Mg2SnS4 (I-42m)

This crystal was built from Mg2SiTe4 (I-42m) by replacing Si by Sn, then replacing Te by S.

How was it computed?
HSE06: hybrid DFT (VASP), gave the structure
G0W0@r2SCAN: many-body GW (VASP), at the HSE06 geometry
r2SCAN: meta-GGA DFT (VASP), relaxed for itself

Computing times, on virtual CPUs of a shared Intel Xeon server
Method | k-points | One run
HSE06 (VASP) | 2×2×2 | not given
r2SCAN (VASP) | 5×5×5 | not given
GLLB-SC (GPAW) | 5×5×5 | 80 s on 2 CPUs
G0W0@r2SCAN (VASP) | 3×3×3 | not given
evGW0@r2SCAN (VASP) | 3×3×3 | not given
One run is the wall time to compute the 7-atom cell from scratch, at fixed geometry with those k-points, plus any analysis of its bands, orbitals and charges, which differs between methods. Semilocal runs correct the energies, forces and stresses of HSE06 (VASP) for a coarse k-mesh, and a single run's time leaves them out.

The G0W0@r2SCAN gap is rough, as its basis and k-mesh aren't fully converged. The formation energy's elemental references include the S8 molecule. The HSE06 k-mesh is coarse, which can put its gap about 0.1 eV off.

Where are the atoms?
The crystal is tetragonal (I-42m). Its primitive cell in extended XYZ format, in Å:
7
Lattice="-2.9124 2.9124 5.2609 2.9124 -2.9124 5.2609 2.9124 2.9124 -5.2609" pbc="T T T"
Mg 2.912 0 2.63
Mg 0 2.912 2.63
Sn 0 0 0
S -1.489 1.489 6.553
S 1.489 1.489 3.968
S 1.489 -1.489 6.553
S 1.423 1.423 -1.293

What is known of its stability?
At 0 K, PBEsol in the program VASP finds no imaginary vibration at the zone centre.

What does the calculation predict?
Property | HSE06 | G0W0@r2SCAN | r2SCAN
Band gap (eV) | 3.69 | 4.39 | 2.99
Formation energy (eV/atom) | −1.037 | n/a | −1.120
Volume per atom (Å³) | 25.50 | n/a | 25.33
Bulk modulus (GPa) | 31 | n/a | 31
Harmonic-mean electron mass (m_e) | n/a | n/a | 0.401

In HSE06 the gap is direct; the valence edge is mainly S p; the conduction edge is mainly S p, S s and Sn s. The self-consistent evGW0@r2SCAN in the program VASP gives a band gap of 4.59 eV.

What has been measured?
A sample of this composition has been made, with a cell that fits Pnma (Wu et al., 2015).